CsNa2CuS2 (P4mm)

CsNa2CuS2 was derived from CsNa2CuTe2 (P4mm; itself made from CsNaTe by substitution) by replacing Te by S.

Method
The geometry is from PBEsol (VASP, 500 eV cutoff) under symmetry constraints. Single-point runs followed with the hybrid HSEsol (VASP). Values from the machine-learned potential PET-MAD-S 1.6+D3(BJ) and r2SCAN (VASP) follow a separate relaxation.

Computing times, on virtual CPUs of a shared server
Method | k-points | One run
PBEsol (VASP) | 5×5×3 | 43 s on 1 CPU
r2SCAN (VASP) | 5×5×3 | 3.4 min on 1 CPU
HSEsol (VASP) | 3×3×2 | 3.3 min on 1 CPU
PET-MAD-S 1.6+D3(BJ) | n/a | under 1 s on 1 CPU
One run is the wall time to compute the 6-atom cell from scratch, at fixed geometry with those k-points, plus any analysis of its bands, orbitals and charges, which differs between methods.

A machine-learned potential finds that this structure, once disturbed, distorts and gains at least 355 meV per atom. The formation energy's elemental references include the S8 molecule.

Structure
The crystal is tetragonal (P4mm). Its primitive cell in fractional coordinates:
a, b, c = 4.902, 4.902, 6.901 Å; α, β, γ = 90°, 90°, 90°
Na 0.5 0 0.9959
Na 0 0.5 0.9959
Cu 0.5 0.5 0.5455
S 0.5 0.5 0.242
S 0 0 0.8405
Cs 0 0 0.3803

Stability
At 0 K, PBEsol finds it unstable, with imaginary vibration at the zone centre (down to 65i cm⁻¹).

Properties
Band gap (eV): PBEsol gives 0.46, HSEsol gives 1.41, r2SCAN gives 0.84
Formation energy (eV/atom): PBEsol gives −0.535, PET-MAD-S 1.6+D3(BJ) gives −0.758
Volume per atom (Å³): PBEsol gives 27.63, PET-MAD-S 1.6+D3(BJ) gives 27.35, r2SCAN gives 28.49
Harmonic-mean electron mass (m_e): PBEsol gives 0.210
Harmonic-mean hole mass (m_e): PBEsol gives 1.08
Highest TO phonon at Γ (cm⁻¹): PBEsol gives 381, PET-MAD-S 1.6+D3(BJ) gives 377

In PBEsol the gap is indirect; the valence edge is mainly S p. Local-orbital PBE+D3 in the program CP2K has no result, as it failed a test of convergence.